Relaxed structures: AuAgF6

In AuAgF6, every F atom was replaced by Cl or Br. Each began in the structure of AuAgF6, and the atoms and the lattice relaxed within its symmetry.

AuAgF6 (P312), relaxed in r2SCAN (VASP) (doubtful):
{"group": "P312", "cell": {"a": 5.098, "c": 5.148}, "sites": [["Ag", "1a", 0, 0, 0], ["Au", "1d", "1/3", "2/3", 0.5], ["F", "6l", 0.0268, 0.3557, 0.2711]]}

AuAgF6 (P312), relaxed in PBEsol (Quantum ESPRESSO):
{"group": "P312", "cell": {"a": 5.14, "c": 5.058}, "sites": [["Ag", "1a", 0, 0, 0], ["Au", "1d", "1/3", "2/3", 0.5], ["F", "6l", 0.0298, 0.3578, 0.2694]]}

AuAgF6 (P312), relaxed in rMS-RPBEl (VASP):
{"group": "P312", "cell": {"a": 5.419, "c": 5.167}, "sites": [["Ag", "1a", 0, 0, 0], ["Au", "1d", "1/3", "2/3", 0.5], ["F", "6l", 0.044, 0.3706, 0.2758]]}

AuAgF6 (P312), relaxed in LDA (SIESTA):
{"group": "P312", "cell": {"a": 4.883, "c": 5.142}, "sites": [["Ag", "1a", 0, 0, 0], ["Au", "1d", "1/3", "2/3", 0.5], ["F", "6l", 0.0084, 0.3458, 0.267]]}

AuAgCl6 (P312), relaxed in PBEsol (Quantum ESPRESSO):
{"group": "P312", "cell": {"a": 6.029, "c": 5.767}, "sites": [["Ag", "1a", 0, 0, 0], ["Au", "1d", "1/3", "2/3", 0.5], ["Cl", "6l", 0.0083, 0.3476, 0.2627]]}

AuAgCl6 (P312), relaxed in rMS-RPBEl (VASP):
{"group": "P312", "cell": {"a": 6.372, "c": 5.968}, "sites": [["Ag", "1a", 0, 0, 0], ["Au", "1d", "1/3", "2/3", 0.5], ["Cl", "6l", 0.0294, 0.3614, 0.271]]}

AuAgCl6 (P312), relaxed in LDA (SIESTA):
{"group": "P312", "cell": {"a": 5.881, "c": 5.735}, "sites": [["Ag", "1a", 0, 0, 0], ["Au", "1d", "1/3", "2/3", 0.5], ["Cl", "6l", 0.3549, 0.0123, 0.2581]]}

AuAgBr6 (P312), unstable to distortion according to a learned potential, relaxed in PBEsol (Quantum ESPRESSO):
{"group": "P312", "cell": {"a": 6.277, "c": 6.147}, "sites": [["Ag", "1a", 0, 0, 0], ["Au", "1d", "1/3", "2/3", 0.5], ["Br", "6l", 0.3488, 0.0057, 0.2602]]}

AuAgBr6 (P312), unstable to distortion according to a learned potential, relaxed in rMS-RPBEl (VASP):
{"group": "P312", "cell": {"a": 6.685, "c": 6.314}, "sites": [["Ag", "1a", 0, 0, 0], ["Au", "1d", "1/3", "2/3", 0.5], ["Br", "6l", 0.0231, 0.3541, 0.2683]]}

AuAgBr6 (P312), unstable to distortion according to a learned potential, relaxed in LDA (SIESTA):
{"group": "P312", "cell": {"a": 6.16, "c": 6.156}, "sites": [["Ag", "1a", 0, 0, 0], ["Au", "1d", "1/3", "2/3", 0.5], ["Br", "6l", 0.3607, 0.023, 0.256]]}
